KAg2PO3S (Cm)

KAg2PO3S was built from KNa2PO3S (Cm) by replacing Na by Ag.

r2SCAN: meta-GGA DFT (our DFT code), gave the structure
HSE06: hybrid DFT (our DFT code), at the r2SCAN geometry
PBEsol: plane-wave DFT (our DFT code), relaxed for itself

Computing times, on virtual CPUs of a shared Intel Xeon server
Method | k-points | One run
r2SCAN (our DFT code) | 6×6×6 | 4 min on 1 CPU
PBEsol (our DFT code) | 6×6×6 | 2.3 min on 1 CPU
r2SCAN+D3(BJ) (our DFT code) | 6×6×6 | 2.9 min on 1 CPU
M05-2X (VASP) | 3×3×4 | not given
HSE06 (our DFT code) | 3×3×4 | 2.9 min on 1 CPU
HSE06+BSE (VASP) | 5×5×6 | not given
One run is the wall time to compute the 8-atom cell from scratch, at fixed geometry with those k-points, plus any analysis of its bands, orbitals and charges, which differs between methods. The time of a method with +BSE in its name includes its semilocal bands and screening, but not the run whose gap it borrows.

The cell's proportions changed by 35% as it relaxed. A machine-learned potential finds that this structure, once disturbed, distorts and gains at least 14 meV per atom. The formation energy's elemental references include orthorhombic P and the S8 molecule.

The crystal is monoclinic, Cm (No. 8), with a = 6.820 Å, b = 7.560 Å, c = 5.980 Å, β = 122.0°. Its sites are O 2a (0.497, 0, 0.290), 4b (0.209, 0.331, 0.112); Ag 4b (0.021, 0.261, 0.558); P 2a (0.582, 0, 0.100); S 2a (0.288, 0, 0.694); K 2a (0.036, 0, 0.047).

Band gap (eV): r2SCAN gives 1.75, HSE06 gives 2.65, PBEsol gives 1.30
Formation energy (eV/atom): r2SCAN gives −1.405, PBEsol gives −1.267
Volume per atom (Å³): r2SCAN gives 16.35, PBEsol gives 15.94
Harmonic-mean electron mass (m_e): r2SCAN gives 0.340, PBEsol gives 0.305
Harmonic-mean hole mass (m_e): r2SCAN gives 1.57

In r2SCAN the gap is indirect; the valence edge is mainly Ag d and O p. M05-2X typically makes a semiconductor's gap 2.1 eV too wide. The hybrid M05-2X in the program VASP disagrees on the band gap, giving 5.51 eV. Excitons were added by the Bethe-Salpeter equation (HSE06+BSE, in VASP), on r2SCAN bands moved rigidly to the gap of HSE06. The equation's k-mesh and limited bands can put its refractive index 5% off, or 10% near the absorption edge. HSE06's gap is often 1 to 3 eV too narrow in a wide-gap crystal, and about 1 eV in a thin film, which puts the excitons too low by as much, and an index up to 15% too high. In HSE06+BSE, the mean refractive index at 589 nm is 2.28.

At 0 K, r2SCAN finds a vibration that is very soft or unstable.